Relaxed structures: Mg2Cd2Hg2TeS5

A uniaxial stress strained Mg2Cd2Hg2TeS5 along [010]. Positive strain is tensile. Indices refer to the conventional cell of the ordered crystal (C2). The atoms and the rest of the lattice relaxed, so that the only stress is the imposed one.

Mg2Cd2Hg2TeS5 (C2), relaxed in HSE06:
{"group": "C2", "cell": {"a": 5.968, "b": 17.655, "c": 5.967, "beta": 90.31}, "sites": [["Cd", "4c", 0.2467, 0.7471, 0.7417], ["Hg", "4c", 0.2442, 0.9125, 0.2361], ["Mg", "4c", 0.2281, 0.0912, 0.7734], ["S", "2a", 0, 0.005, 0], ["S", "2a", 0, 0.3264, 0], ["S", "2a", 0, 0.6656, 0], ["S", "2b", 0, 0.1639, 0.5], ["S", "2b", 0, 0.8307, 0.5], ["Te", "2b", 0, 0.5069, 0.5]]}

Mg2Cd2Hg2TeS5 (C2), relaxed in HISS:
{"group": "C2", "cell": {"a": 5.94, "b": 17.555, "c": 5.937, "beta": 90.24}, "sites": [["Cd", "4c", 0.2472, 0.7475, 0.742], ["Hg", "4c", 0.2433, 0.9123, 0.2359], ["Mg", "4c", 0.2283, 0.0912, 0.7734], ["S", "2a", 0, 0.0044, 0], ["S", "2a", 0, 0.3267, 0], ["S", "2a", 0, 0.666, 0], ["S", "2b", 0, 0.1642, 0.5], ["S", "2b", 0, 0.8307, 0.5], ["Te", "2b", 0, 0.5062, 0.5]]}

Mg2Cd2Hg2TeS5 (C2), -3% uniaxial strain along [010], relaxed in HSE06:
{"group": "C2", "cell": {"a": 6.041, "b": 17.125, "c": 6.039, "beta": 90.28}, "sites": [["Cd", "4c", 0.2463, 0.2468, 0.2413], ["Hg", "4c", 0.2448, 0.4124, 0.736], ["Mg", "4c", 0.228, 0.5917, 0.2735], ["S", "2a", 0, 0.3307, 0], ["S", "2a", 0, 0.6636, 0], ["S", "2b", 0, 0.1655, 0.5], ["S", "2b", 0, 0.505, 0.5], ["S", "2b", 0, 0.8256, 0.5], ["Te", "2a", 0, 0.0077, 0]]}

Mg2Cd2Hg2TeS5 (C2), -3% uniaxial strain along [010], relaxed in PBEsol:
{"group": "C2", "cell": {"a": 6.009, "b": 16.938, "c": 6.007, "beta": 90.24}, "sites": [["Cd", "4c", 0.2455, 0.247, 0.2404], ["Hg", "4c", 0.2461, 0.4117, 0.7355], ["Mg", "4c", 0.2267, 0.5922, 0.2749], ["S", "2a", 0, 0.331, 0], ["S", "2a", 0, 0.6645, 0], ["S", "2b", 0, 0.1666, 0.5], ["S", "2b", 0, 0.5036, 0.5], ["S", "2b", 0, 0.8246, 0.5], ["Te", "2a", 0, 0.008, 0]]}

Mg2Cd2Hg2TeS5 (C2), -3% uniaxial strain along [010], relaxed in r2SCAN:
{"group": "C2", "cell": {"a": 6.046, "b": 17.102, "c": 6.043, "beta": 90.37}, "sites": [["Cd", "4c", 0.2456, 0.7467, 0.7405], ["Hg", "4c", 0.2456, 0.9121, 0.2347], ["Mg", "4c", 0.2278, 0.092, 0.7736], ["S", "2a", 0, 0.0057, 0], ["S", "2a", 0, 0.3246, 0], ["S", "2a", 0, 0.6657, 0], ["S", "2b", 0, 0.1637, 0.5], ["S", "2b", 0, 0.8308, 0.5], ["Te", "2b", 0, 0.5079, 0.5]]}

Mg2Cd2Hg2TeS5 (C2), -1.5% uniaxial strain along [010], relaxed in HSE06:
{"group": "C2", "cell": {"a": 6.004, "b": 17.39, "c": 6.003, "beta": 90.3}, "sites": [["Cd", "4c", 0.2463, 0.247, 0.2414], ["Hg", "4c", 0.2447, 0.4124, 0.7358], ["Mg", "4c", 0.228, 0.5914, 0.2734], ["S", "2a", 0, 0.3309, 0], ["S", "2a", 0, 0.6638, 0], ["S", "2b", 0, 0.1655, 0.5], ["S", "2b", 0, 0.505, 0.5], ["S", "2b", 0, 0.8259, 0.5], ["Te", "2a", 0, 0.0073, 0]]}

Mg2Cd2Hg2TeS5 (C2), -1.5% uniaxial strain along [010], relaxed in PBEsol:
{"group": "C2", "cell": {"a": 5.972, "b": 17.2, "c": 5.97, "beta": 90.24}, "sites": [["Cd", "4c", 0.2462, 0.2472, 0.2409], ["Hg", "4c", 0.2451, 0.4117, 0.7355], ["Mg", "4c", 0.2272, 0.5919, 0.2747], ["S", "2a", 0, 0.3307, 0], ["S", "2a", 0, 0.6646, 0], ["S", "2b", 0, 0.1667, 0.5], ["S", "2b", 0, 0.5037, 0.5], ["S", "2b", 0, 0.8253, 0.5], ["Te", "2a", 0, 0.0074, 0]]}

Mg2Cd2Hg2TeS5 (C2), -1.5% uniaxial strain along [010], relaxed in r2SCAN:
{"group": "C2", "cell": {"a": 6.008, "b": 17.367, "c": 6.006, "beta": 90.38}, "sites": [["Cd", "4c", 0.2461, 0.7468, 0.7408], ["Hg", "4c", 0.245, 0.9121, 0.2348], ["Mg", "4c", 0.228, 0.0917, 0.7736], ["S", "2a", 0, 0.0057, 0], ["S", "2a", 0, 0.3251, 0], ["S", "2a", 0, 0.6657, 0], ["S", "2b", 0, 0.1638, 0.5], ["S", "2b", 0, 0.8306, 0.5], ["Te", "2b", 0, 0.5075, 0.5]]}

Mg2Cd2Hg2TeS5 (C2), +1.5% uniaxial strain along [010], relaxed in HSE06:
{"group": "C2", "cell": {"a": 5.932, "b": 17.92, "c": 5.931, "beta": 90.32}, "sites": [["Cd", "4c", 0.247, 0.2472, 0.242], ["Hg", "4c", 0.2438, 0.4125, 0.7362], ["Mg", "4c", 0.2281, 0.591, 0.2734], ["S", "2a", 0, 0.3307, 0], ["S", "2a", 0, 0.664, 0], ["S", "2b", 0, 0.1657, 0.5], ["S", "2b", 0, 0.5051, 0.5], ["S", "2b", 0, 0.8267, 0.5], ["Te", "2a", 0, 0.0066, 0]]}

Mg2Cd2Hg2TeS5 (C2), +1.5% uniaxial strain along [010], relaxed in PBEsol:
{"group": "C2", "cell": {"a": 5.899, "b": 17.723, "c": 5.897, "beta": 90.28}, "sites": [["Cd", "4c", 0.2467, 0.2475, 0.2413], ["Hg", "4c", 0.244, 0.4117, 0.7353], ["Mg", "4c", 0.2275, 0.5914, 0.2745], ["S", "2a", 0, 0.3307, 0], ["S", "2a", 0, 0.6648, 0], ["S", "2b", 0, 0.1669, 0.5], ["S", "2b", 0, 0.5039, 0.5], ["S", "2b", 0, 0.826, 0.5], ["Te", "2a", 0, 0.0065, 0]]}

Mg2Cd2Hg2TeS5 (C2), +1.5% uniaxial strain along [010], relaxed in r2SCAN:
{"group": "C2", "cell": {"a": 5.934, "b": 17.896, "c": 5.933, "beta": 90.39}, "sites": [["Cd", "4c", 0.2467, 0.2471, 0.2414], ["Hg", "4c", 0.2439, 0.4123, 0.7349], ["Mg", "4c", 0.2283, 0.5913, 0.2734], ["S", "2a", 0, 0.3305, 0], ["S", "2a", 0, 0.664, 0], ["S", "2b", 0, 0.1658, 0.5], ["S", "2b", 0, 0.5059, 0.5], ["S", "2b", 0, 0.8259, 0.5], ["Te", "2a", 0, 0.0067, 0]]}

Mg2Cd2Hg2TeS5 (C2), +3% uniaxial strain along [010], relaxed in HSE06:
{"group": "C2", "cell": {"a": 5.897, "b": 18.185, "c": 5.896, "beta": 90.33}, "sites": [["Cd", "4c", 0.2474, 0.2473, 0.2423], ["Hg", "4c", 0.2433, 0.4125, 0.7363], ["Mg", "4c", 0.2283, 0.5908, 0.2734], ["S", "2a", 0, 0.3305, 0], ["S", "2a", 0, 0.6641, 0], ["S", "2b", 0, 0.1657, 0.5], ["S", "2b", 0, 0.5052, 0.5], ["S", "2b", 0, 0.827, 0.5], ["Te", "2a", 0, 0.0062, 0]]}

Mg2Cd2Hg2TeS5 (C2), +3% uniaxial strain along [010], relaxed in PBEsol:
{"group": "C2", "cell": {"a": 5.863, "b": 17.985, "c": 5.862, "beta": 90.29}, "sites": [["Cd", "4c", 0.2471, 0.2476, 0.2416], ["Hg", "4c", 0.2434, 0.4118, 0.7353], ["Mg", "4c", 0.2277, 0.5912, 0.2743], ["S", "2a", 0, 0.3306, 0], ["S", "2a", 0, 0.6649, 0], ["S", "2b", 0, 0.167, 0.5], ["S", "2b", 0, 0.504, 0.5], ["S", "2b", 0, 0.8264, 0.5], ["Te", "2a", 0, 0.0061, 0]]}

Mg2Cd2Hg2TeS5 (C2), +3% uniaxial strain along [010], relaxed in r2SCAN:
{"group": "C2", "cell": {"a": 5.898, "b": 18.16, "c": 5.897, "beta": 90.39}, "sites": [["Cd", "4c", 0.2471, 0.7472, 0.7416], ["Hg", "4c", 0.2433, 0.9123, 0.235], ["Mg", "4c", 0.2284, 0.0911, 0.7734], ["S", "2a", 0, 0.006, 0], ["S", "2a", 0, 0.3263, 0], ["S", "2a", 0, 0.6659, 0], ["S", "2b", 0, 0.1641, 0.5], ["S", "2b", 0, 0.8303, 0.5], ["Te", "2b", 0, 0.5063, 0.5]]}

Mg2Cd2Hg2TeS5 (C2), +3% uniaxial strain along [010], relaxed in HISS:
{"group": "C2", "cell": {"a": 5.869, "b": 18.081, "c": 5.867, "beta": 90.26}, "sites": [["Cd", "4c", 0.2477, 0.2477, 0.2425], ["Hg", "4c", 0.2425, 0.4123, 0.736], ["Mg", "4c", 0.2285, 0.5908, 0.2732], ["S", "2a", 0, 0.3306, 0], ["S", "2a", 0, 0.6645, 0], ["S", "2b", 0, 0.1662, 0.5], ["S", "2b", 0, 0.5045, 0.5], ["S", "2b", 0, 0.8273, 0.5], ["Te", "2a", 0, 0.0055, 0]]}

Mg2Cd2Hg2TeS5 (C2), +3% uniaxial strain along [010], other dimensions held, relaxed in HSE06:
{"group": "C2", "cell": {"a": 5.968, "b": 18.185, "c": 5.967, "beta": 90.31}, "sites": [["Cd", "4c", 0.2475, 0.2474, 0.2426], ["Hg", "4c", 0.2434, 0.4125, 0.737], ["Mg", "4c", 0.2285, 0.5908, 0.273], ["S", "2a", 0, 0.3303, 0], ["S", "2a", 0, 0.6642, 0], ["S", "2b", 0, 0.1657, 0.5], ["S", "2b", 0, 0.5052, 0.5], ["S", "2b", 0, 0.8271, 0.5], ["Te", "2a", 0, 0.0059, 0]]}

Mg2Cd2Hg2TeS5 (C2), +3% uniaxial strain along [010], other dimensions held, relaxed in PBEsol:
{"group": "C2", "cell": {"a": 5.936, "b": 17.985, "c": 5.933, "beta": 90.26}, "sites": [["Cd", "4c", 0.2473, 0.7477, 0.7421], ["Hg", "4c", 0.2432, 0.9118, 0.236], ["Mg", "4c", 0.228, 0.0912, 0.7738], ["S", "2a", 0, 0.004, 0], ["S", "2a", 0, 0.3265, 0], ["S", "2a", 0, 0.667, 0], ["S", "2b", 0, 0.1651, 0.5], ["S", "2b", 0, 0.8302, 0.5], ["Te", "2b", 0, 0.5057, 0.5]]}

Mg2Cd2Hg2TeS5 (C2), +3% uniaxial strain along [010], other dimensions held, relaxed in r2SCAN:
{"group": "C2", "cell": {"a": 5.971, "b": 18.16, "c": 5.969, "beta": 90.38}, "sites": [["Cd", "4c", 0.2472, 0.2472, 0.2421], ["Hg", "4c", 0.2435, 0.4123, 0.7359], ["Mg", "4c", 0.2284, 0.5911, 0.2731], ["S", "2a", 0, 0.33, 0], ["S", "2a", 0, 0.6642, 0], ["S", "2b", 0, 0.1659, 0.5], ["S", "2b", 0, 0.506, 0.5], ["S", "2b", 0, 0.8263, 0.5], ["Te", "2a", 0, 0.0061, 0]]}
